Tetragonal ZrTi2Ru3 from first principles

The starting structure is a calculated one from the Alexandria database (agm005771115).

How was it computed?
r2SCAN: meta-GGA DFT (VASP), gave the structure
PBEsol: plane-wave DFT (VASP), relaxed for itself
PET-MAD-S 1.6: machine-learned potential, relaxed for itself

Computing times, on virtual CPUs of a shared Intel Xeon server
Method | k-points | One run
r2SCAN (VASP) | 13×13×4 | 2.5 min on 2 CPUs
PBEsol (VASP) | 13×13×4 | 2.2 min on 1 CPU
PET-MAD-S 1.6 | n/a | under 1 s on 1 CPU
One run is the wall time to compute the 6-atom cell from scratch, at fixed geometry with those k-points, plus any analysis of its bands, orbitals and charges, which differs between methods.

The density of states is a broadened average over interpolated bands, and can be 20% or more from the value at the Fermi level itself.

What does the calculation predict?
Formation energy (eV/atom): r2SCAN gives −0.776, PBEsol gives −0.681, PET-MAD-S 1.6 gives −0.778
Volume per atom (Å³): r2SCAN gives 15.42, PBEsol gives 15.04, PET-MAD-S 1.6 gives 15.55
Bulk modulus (GPa): PBEsol gives 220, PET-MAD-S 1.6 gives 145
Density of states at E_F (states/eV per atom): r2SCAN gives 0.24, PBEsol gives 0.28
Shear modulus (GPa): PBEsol gives 98, PET-MAD-S 1.6 gives 76
Debye temperature from elasticity (K): PBEsol gives 445, PET-MAD-S 1.6 gives 392
Highest phonon at Γ (cm⁻¹): PBEsol gives 345, PET-MAD-S 1.6 gives 316

It has no band gap in r2SCAN, and the states at the Fermi level are mainly Ru d and Ti d.

What is known of its stability?
At 0 K, PBEsol finds no imaginary vibration at the zone centre.

Where are the atoms?
data_ZrTi2Ru3
_symmetry_space_group_name_H-M 'P4/mmm'
_symmetry_Int_Tables_number 123
_cell_length_a 3.131
_cell_length_b 3.131
_cell_length_c 9.437
_cell_angle_alpha 90
_cell_angle_beta 90
_cell_angle_gamma 90
loop_
_atom_site_label
_atom_site_fract_x
_atom_site_fract_y
_atom_site_fract_z
Ti1 0 0 0.3387
Zr1 0 0 0
Ru1 0.5 0.5 0.5
Ru2 0.5 0.5 0.1794